Monoclinic AlInB4N2Sb4 from first principles

AlInB4N2Sb4 was modelled from GaB2NAs2 (P3m1; itself made from BAs by substitution) by replacing As by Sb, then replacing Ga by Al, then replacing 50% of the Al by In in an ordered pattern.

Our DFT code relaxed the cell in r2SCAN, with our DFT code's soft PAW datasets, plane waves to 500 eV, Gaussian smearing of 0.1 eV. A copy was also relaxed with PBEsol (our DFT code) and the machine-learned potential MACE-MPA-0.

Computing times, on virtual CPUs of a shared AMD EPYC server
Method | k-points | One run
r2SCAN (our DFT code) | 9×9×9 | 4 min on 2 CPUs
r2SCAN (VASP) | 9×9×9 | not given
PBEsol (our DFT code) | 9×9×9 | 5 min on 1 CPU
TPSS (VASP) | 9×9×9 | not given
HSE06 (our DFT code) | 9×9×9 | 2.3 min on 16 CPUs
HISS (our DFT code) | 9×9×9 | 2.5 min on 16 CPUs
MACE-MPA-0 | n/a | under 1 s on 1 CPU
One run is the wall time to compute the 12-atom cell from scratch, at fixed geometry with those k-points, plus any analysis of its bands, orbitals and charges, which differs between methods.

The density of states is a broadened average over interpolated bands, and can be 20% or more from the value at the Fermi level itself. A review of the runs doubts the density of states, as the average over energy may be far from the value at the Fermi level itself, and can even change the other way.

Property | Method and value
Formation energy (eV/atom) | r2SCAN gives 0.050, PBEsol gives 0.093, MACE-MPA-0 gives 0.101
Volume per atom (Å³) | r2SCAN gives 16.71, PBEsol gives 16.51, MACE-MPA-0 gives 17.50
Bulk modulus (GPa) | MACE-MPA-0 gives 73
Density of states within 0.4 eV of E_F (states/eV per atom) | r2SCAN gives 0.09, PBEsol gives 0.12

It has no band gap in r2SCAN. It has none in HSE06 or HISS either.

At 0 K, MACE-MPA-0 finds no imaginary vibration in a supercell of 48 atoms. In r2SCAN it is unstable against its elements.

The crystal is monoclinic (Cm). Its primitive cell in extended XYZ format, in Å:
12
Lattice="-3.5829 0 0 0 6.2611 0.0037 1.7915 -3.1359 -8.943" pbc="T T T"
B -1.791 3.094 -6.836
B 0 0.023 -6.883
B -1.791 5.248 -1.096
B 0 2.027 -1.123
N -1.791 -0.846 -2.632
N 0 1.902 -2.682
In 0 4.212 -3.326
Al -1.791 1.026 -3.179
Sb 0 -0.018 -0.136
Sb -1.791 3.136 -0.225
Sb 0 -2.075 -6.129
Sb -1.791 1.029 -5.978